Computed properties of YScInN3 (P3m1)

The starting structure is that of ScN (Fm-3m), with 1/3 of the Sc replaced by In and 1/3 of the Sc replaced by Y in one ordered arrangement.

Method
Structure relaxed by PBEsol in our DFT code. Also run on that structure: G0W0@PBE (ABINIT). Relaxed separately: the machine-learned potential MACE-MPA-0.

Computing times, on virtual CPUs of a shared Intel Xeon (Granite Rapids) server
Method | k-points | One run
PBEsol (our DFT code) | 8×8×3 | 12 s on 1 CPU
r2SCAN+rVV10 (our DFT code) | 8×8×3 | 14 s on 1 CPU
HSE06 (VASP) | 5×5×2 | not given
G0W0@PBE (ABINIT) | 4×4×2 | not given
MACE-MPA-0 | n/a | under 1 s on 1 CPU
One run is the wall time to compute the 6-atom cell from scratch, at fixed geometry with those k-points, plus any analysis of its bands, orbitals and charges, which differs between methods.

The G0W0@PBE k-mesh misses a band edge, which was reached by a step of 0.16 eV along the PBEsol bands.

Structure
data_YScInN3
_symmetry_space_group_name_H-M 'P3m1'
_symmetry_Int_Tables_number 156
_cell_length_a 3.321
_cell_length_b 3.321
_cell_length_c 7.946
_cell_angle_alpha 90
_cell_angle_beta 90
_cell_angle_gamma 120
loop_
_atom_site_label
_atom_site_fract_x
_atom_site_fract_y
_atom_site_fract_z
N1 0.3333 0.6667 0.8227
N2 0 0 0.5114
N3 0.6667 0.3333 0.1609
Sc1 0.6667 0.3333 0.6747
Y1 0.3333 0.6667 0.335
In1 0 0 0.9953

Y has 6 N at 2.36 to 2.37 Å; Sc has 6 N at 2.25 to 2.31 Å; In has 6 N at 2.33 to 2.36 Å.

Properties
Band gap (eV): PBEsol gives 1.11, G0W0@PBE gives 2.01
Formation energy (eV/atom): PBEsol gives −1.209, MACE-MPA-0 gives −1.101
Volume per atom (Å³): PBEsol gives 12.65, MACE-MPA-0 gives 13.11
Mean static permittivity: PBEsol gives 45.8
Bulk modulus (GPa): PBEsol gives 185, MACE-MPA-0 gives 162
Harmonic-mean electron mass (m_e): PBEsol gives 0.463

In PBEsol the gap is indirect; the valence edge is mainly N p; the conduction edge is mainly Y d and Sc d.

Stability
At 0 K, PBEsol finds no imaginary vibration at the zone centre.